Relaxed structures from a DFT study of In2O3 (Ia-3) with Hf on 6.25% of the In sites (1.9×10²¹ cm⁻³); periodic array of neutral dopants, site beside 6 O, at the undoped r2SCAN lattice

They can include metastable forms, forms that only their symmetry keeps from distorting, and reference structures, such as a clean host or a free molecule. Many lattices were held, and may come from another functional.

A doped cell (HfIn15O24), relaxed in r2SCAN on the undoped crystal's lattice:
{"group": "C2", "cell": {"a": 14.364, "b": 10.157, "c": 10.157, "beta": 135.0}, "sites": [["Hf", "2a", 0, 0.9665, 0], ["In", "2a", 0, 0.4676, 0], ["In", "2b", 0, 0.0329, 0.5], ["In", "2b", 0, 0.5326, 0.5], ["In", "4c", 0.0316, 0.7484, 0.2828], ["In", "4c", 0.0325, 0.2505, 0.7824], ["In", "4c", 0.2485, 0.4992, 0.9661], ["In", "4c", 0.2491, 0.0011, 0.532], ["In", "4c", 0.2494, 0.2491, 0.7505], ["In", "4c", 0.2499, 0.2502, 0.2516], ["O", "4c", 0.1039, 0.1143, 0.0141], ["O", "4c", 0.1088, 0.8818, 0.5098], ["O", "4c", 0.1095, 0.621, 0.2052], ["O", "4c", 0.1113, 0.3816, 0.7066], ["O", "4c", 0.1147, 0.8492, 0.9772], ["O", "4c", 0.1186, 0.1553, 0.4794], ["O", "4c", 0.1192, 0.3472, 0.261], ["O", "4c", 0.1213, 0.6546, 0.7614], ["O", "4c", 0.1462, 0.8986, 0.271], ["O", "4c", 0.1535, 0.6089, 0.5217], ["O", "4c", 0.1539, 0.1097, 0.7887], ["O", "4c", 0.1541, 0.3876, 0.0229]]}

A doped cell (HfIn15O24), relaxed in r2SCAN on the undoped crystal's lattice:
{"group": "R-3", "cell": {"a": 14.364, "c": 8.796}, "sites": [["Hf", "3a", 0, 0, 0], ["In", "9e", 0, 0.5, 0], ["In", "18f", 0.0123, 0.7722, 0.0214], ["In", "18f", 0.0717, 0.1773, 0.6438], ["O", "18f", 0.0007, 0.2711, 0.7382], ["O", "18f", 0.011, 0.483, 0.7523], ["O", "18f", 0.0636, 0.1651, 0.3921], ["O", "18f", 0.0689, 0.923, 0.8821]]}
